Relaxed structures: Sb2S2Te

The crystal structure of Sb2S2Te was changed from R-3m to R3m or C2/m. The composition was held, and the atoms and the lattice relaxed within each structure's symmetry.

Sb2S2Te (R-3m), relaxed in rev-vdW-DF2 (VASP):
{"group": "R-3m", "cell": {"a": 4.052, "c": 28.358}, "sites": [["S", "6c", 0, 0, 0.2106], ["Sb", "6c", 0, 0, 0.4079], ["Te", "3a", 0, 0, 0]]}

Sb2S2Te (R3m), relaxed in rev-vdW-DF2 (VASP):
{"group": "R3m", "cell": {"a": 4.045, "c": 28.285}, "sites": [["S", "3a", 0, 0, 0.6067], ["S", "3a", 0, 0, 0.8307], ["Sb", "3a", 0, 0, 0.0033], ["Sb", "3a", 0, 0, 0.2134], ["Te", "3a", 0, 0, 0.4009]]}
